Relaxed structures: GaAlO3

A uniaxial stress strained GaAlO3 along [100]. Positive strain is tensile. Indices refer to the conventional cell of the ordered crystal (P21). The atoms and the rest of the lattice relaxed, so that the only stress is the imposed one.

GaAlO3 (P21), -0.75% uniaxial strain along [100], relaxed in PBEsol (VASP):
{"group": "P2_1", "cell": {"a": 5.572, "b": 5.013, "c": 5.669, "beta": 119.26}, "sites": [["Al", "2a", 0.0059, 0.9286, 0.3393], ["Ga", "2a", 0.3244, 0.4278, 0.3216], ["O", "2a", 0.0898, 0.5877, 0.4354], ["O", "2a", 0.2255, 0.5076, 0.9853], ["O", "2a", 0.3344, 0.076, 0.4331]]}

GaAlO3 (P21), +0.75% uniaxial strain along [100], relaxed in PBEsol (VASP):
{"group": "P2_1", "cell": {"a": 5.657, "b": 5.004, "c": 5.674, "beta": 119.77}, "sites": [["Al", "2a", 0.0095, 0.9289, 0.3413], ["Ga", "2a", 0.3223, 0.428, 0.3237], ["O", "2a", 0.091, 0.587, 0.438], ["O", "2a", 0.2187, 0.5084, 0.9855], ["O", "2a", 0.3355, 0.0755, 0.4368]]}

GaAlO3 (P21), +1.5% uniaxial strain along [100], relaxed in PBEsol (VASP):
{"group": "P2_1", "cell": {"a": 5.676, "b": 4.999, "c": 5.685, "beta": 119.79}, "sites": [["Al", "2a", 0.331, 0.429, 0.9886], ["Ga", "2a", 0.0036, 0.928, 0.6788], ["O", "2a", 0.1025, 0.5751, 0.6638], ["O", "2a", 0.2297, 0.5089, 0.2152], ["O", "2a", 0.3476, 0.0866, 0.9084]]}

GaAlO3 (P21), +1.5% uniaxial strain along [100], other dimensions held, relaxed in PBEsol (VASP):
{"group": "P2_1", "cell": {"a": 5.692, "b": 5.009, "c": 5.699, "beta": 119.88}, "sites": [["Al", "2a", 0.3424, 0.0706, 0.0115], ["Ga", "2a", 0.3249, 0.5715, 0.3214], ["O", "2a", 0.0144, 0.9944, 0.7866], ["O", "2a", 0.4401, 0.9236, 0.3365], ["O", "2a", 0.4409, 0.4122, 0.093]]}
